Relaxed structures: MnCoNi2

Biaxial strain was applied to MnCoNi2 in the (001) plane. Positive strain is tensile. Indices refer to the conventional cell of the ordered crystal (Pmmm). On the tetragonal axes of the simpler crystal in which Mn and Co aren't told apart, (001) is of the type {100}. The atoms and the rest of the lattice relaxed, so that the only stress is the imposed one.

MnCoNi2 (Pmmm), spin-polarized, not the ground state, relaxed in PBEsol (GPAW):
{"group": "Pmmm", "cell": {"a": 2.47, "b": 3.538, "c": 4.941}, "sites": [["Co", "1a", 0, 0, 0], ["Mn", "1c", 0, 0, 0.5], ["Ni", "2t", 0.5, 0.5, 0.2445]]}

MnCoNi2 (Pmmm), -0.8% biaxial strain in the (001) plane, spin-polarized, not the ground state, relaxed in PBEsol (GPAW):
{"group": "Pmmm", "cell": {"a": 2.45, "b": 3.51, "c": 4.962}, "sites": [["Co", "1a", 0, 0, 0], ["Mn", "1c", 0, 0, 0.5], ["Ni", "2t", 0.5, 0.5, 0.2446]]}

MnCoNi2 (Pmmm), -1.6% biaxial strain in the (001) plane, spin-polarized, not the ground state, relaxed in PBEsol (GPAW) (doubtful):
{"group": "Pmmm", "cell": {"a": 2.43, "b": 3.481, "c": 4.985}, "sites": [["Co", "1a", 0, 0, 0], ["Mn", "1c", 0, 0, 0.5], ["Ni", "2t", 0.5, 0.5, 0.2449]]}

MnCoNi2 (Pmmm), -2.4% biaxial strain in the (001) plane, spin-polarized, not the ground state, relaxed in PBEsol (GPAW) (doubtful):
{"group": "Pmmm", "cell": {"a": 2.41, "b": 3.453, "c": 5.01}, "sites": [["Co", "1a", 0, 0, 0], ["Mn", "1c", 0, 0, 0.5], ["Ni", "2t", 0.5, 0.5, 0.2453]]}

MnCoNi2 (Pmmm), -2.4% biaxial strain in the (001) plane, other dimensions held, spin-polarized, not the ground state, relaxed in PBEsol (GPAW) (doubtful):
{"group": "Pmmm", "cell": {"a": 2.41, "b": 3.453, "c": 4.942}, "sites": [["Co", "1a", 0, 0, 0], ["Mn", "1c", 0, 0, 0.5], ["Ni", "2t", 0.5, 0.5, 0.2459]]}
